Relaxed structures: La2Sb

Films of La2Sb with (100) faces were cut to different thicknesses. Each has the bulk's composition, and bare surfaces. The in-plane lattice was held at the bulk's, and all atoms relaxed.

La2Sb (I4/mmm), relaxed in r2SCAN (VASP):
{"group": "I4/mmm", "cell": {"a": 4.655, "c": 18.293}, "sites": [["La", "4c", 0, 0.5, 0], ["La", "4e", 0, 0, 0.321], ["Sb", "4e", 0, 0, 0.1382]]}

La2Sb (I4/mmm), relaxed in WC (SIESTA):
{"group": "I4/mmm", "cell": {"a": 4.609, "c": 18.089}, "sites": [["La", "4c", 0, 0.5, 0], ["La", "4e", 0, 0, 0.3213], ["Sb", "4e", 0, 0, 0.1384]]}

The (100) surface of La2Sb (I4/mmm), 4.6 Å film, relaxed in r2SCAN (VASP):
12
Lattice="18.2944 0 0 0 4.6546 0 0 0 15.2862" pbc="T T F"
La 0 0 5.954
La 9.147 0 6.437
La 3.481 2.327 6.445
La 14.813 2.327 6.445
Sb 6.828 2.327 7.001
Sb 11.466 2.327 7.001
Sb 2.319 0 8.286
Sb 15.976 0 8.286
La 5.666 0 8.841
La 12.628 0 8.841
La 0 2.327 8.849
La 9.147 2.327 9.333

The (100) surface of La2Sb (I4/mmm), 4.6 Å film, relaxed in WC (SIESTA):
12
Lattice="18.0878 0 0 0 4.6095 0 0 0 15.2862" pbc="T T F"
La 0 0 6.198
La 9.044 0 6.249
La 3.332 2.305 6.617
La 14.755 2.305 6.617
Sb 6.748 2.305 6.76
Sb 11.34 2.305 6.76
Sb 2.296 0 8.526
Sb 15.792 0 8.526
La 5.711 0 8.669
La 12.376 0 8.669
La 0 2.305 9.038
La 9.044 2.305 9.088

The (100) surface of La2Sb (I4/mmm), 6.9 Å film, relaxed in r2SCAN (VASP):
18
Lattice="18.2944 0 0 0 4.6546 0 0 0 17.5723" pbc="T T F"
La 9.147 0 5.839
La 0 0 6.464
Sb 6.823 2.327 6.45
Sb 11.471 2.327 6.45
La 3.476 2.327 6.73
La 14.818 2.327 6.73
Sb 2.491 0 8.786
La 6.001 0 8.786
La 12.293 0 8.786
Sb 15.803 0 8.786
La 0 2.327 8.786
La 9.147 2.327 8.786
La 3.476 2.327 10.843
La 14.818 2.327 10.843
La 0 0 11.109
Sb 6.823 2.327 11.122
Sb 11.471 2.327 11.122
La 9.147 0 11.734

The (100) surface of La2Sb (I4/mmm), 6.9 Å film, relaxed in WC (SIESTA):
18
Lattice="18.0878 0 0 0 4.6095 0 0 0 17.5723" pbc="T T F"
La 9.044 0 5.898
La 0 0 6.403
Sb 6.722 2.305 6.468
Sb 11.366 2.305 6.468
La 3.394 2.305 6.747
La 14.694 2.305 6.747
Sb 2.431 0 8.786
La 5.907 0 8.786
La 12.181 0 8.786
Sb 15.656 0 8.786
La 0 2.305 8.786
La 9.044 2.305 8.786
La 3.394 2.305 10.825
La 14.694 2.305 10.825
Sb 6.722 2.305 11.104
Sb 11.366 2.305 11.104
La 0 0 11.17
La 9.044 0 11.674

The (100) surface of La2Sb (I4/mmm), 9.1 Å film, relaxed in r2SCAN (VASP):
24
Lattice="18.2944 0 0 0 4.6546 0 0 0 19.8585" pbc="T T F"
La 9.147 0 6.188
La 0 0 6.31
La 3.582 2.327 6.542
La 14.712 2.327 6.542
Sb 6.84 2.327 6.678
Sb 11.455 2.327 6.678
Sb 2.556 0 8.538
Sb 15.738 0 8.538
La 0 2.327 8.455
La 5.939 0 8.935
La 12.355 0 8.935
La 9.147 2.327 9.108
La 0 0 10.751
La 3.208 2.327 10.924
La 15.086 2.327 10.924
Sb 6.591 2.327 11.32
Sb 11.703 2.327 11.32
La 9.147 0 11.403
Sb 2.308 0 13.18
Sb 15.987 0 13.18
La 5.565 0 13.317
La 12.729 0 13.317
La 9.147 2.327 13.549
La 0 2.327 13.671

The (100) surface of La2Sb (I4/mmm), 9.1 Å film, relaxed in WC (SIESTA):
24
Lattice="18.0878 0 0 0 4.6095 0 0 0 19.8585" pbc="T T F"
La 9.044 0 6.184
La 0 0 6.369
La 3.451 2.305 6.615
Sb 6.713 2.305 6.619
Sb 11.375 2.305 6.619
La 14.636 2.305 6.615
Sb 2.505 0 8.641
Sb 15.582 0 8.641
La 0 2.305 8.593
La 5.863 0 8.886
La 12.225 0 8.886
La 9.044 2.305 8.965
La 0 0 10.893
La 3.181 2.305 10.972
La 14.907 2.305 10.972
Sb 6.539 2.305 11.218
Sb 11.549 2.305 11.218
La 9.044 0 11.266
Sb 2.331 0 13.239
La 5.592 0 13.243
La 12.495 0 13.243
Sb 15.756 0 13.239
La 9.044 2.305 13.49
La 0 2.305 13.674
